Mo4SSe5Te2 (P3m1)

The starting structure is that of MoSe2 (P6_3/mmc), with 1/4 of the Se replaced by Te and 1/8 of the Se replaced by S in one ordered arrangement.

Method
Structure relaxed by PBE+D3(BJ) in the program VASP. Also run on that structure: the hybrid PBE0@PBE (GPAW) and GLLB-SC (GPAW).

Computing times, on virtual CPUs of a shared server
Method | k-points | One run
PBE+D3(BJ) (VASP) | 9×9×1 | not given
GLLB-SC (GPAW) | 9×9×1 | 4.7 min on 2 CPUs
PBE0@PBE (GPAW) | 5×5×1 | 2.6 min on 4 CPUs
One run is the wall time to compute the 12-atom cell from scratch, at fixed geometry with those k-points, plus any analysis of its bands, orbitals and charges, which differs between methods.

Spin-orbit coupling is left out of the properties listed below, though the crystal holds Te. The formation energy's elemental references include the S8 molecule. In PBE+D3(BJ), the conduction edge lies off the points of symmetry and was only roughly located, which at times puts the electron mass 10% or more off.

Structure
The crystal is trigonal (P3m1). Its primitive cell in POSCAR format:
Mo4SSe5Te2
1.0
3.3147 0 0
-1.6574 2.8706 0
0 0 25.749
S Se Mo Te
1 5 4 2
Direct
0 0 0.6918
0.6667 0.3333 0.4389
0 0 0.1938
0.6667 0.3333 0.3097
0.6667 0.3333 0.935
0.6667 0.3333 0.8058
0 0 0.3744
0.6667 0.3333 0.1299
0 0 0.8705
0.6667 0.3333 0.6345
0 0 0.0558
0 0 0.56

Properties
Property | Method and value
Band gap (eV) | PBE+D3(BJ) gives 0.30, PBE0@PBE gives 1.37, GLLB-SC gives 0.55
Formation energy (eV/atom) | PBE+D3(BJ) gives −0.593
Volume per atom (Å³) | PBE+D3(BJ) gives 20.42
Harmonic-mean electron mass (m_e) | PBE+D3(BJ) gives 0.621, GLLB-SC gives 0.628
Harmonic-mean hole mass (m_e) | PBE+D3(BJ) gives 0.96, GLLB-SC gives 1.02

In PBE+D3(BJ) the gap is indirect; the valence edge is mainly Mo d and S p; the conduction edge is mainly Mo d.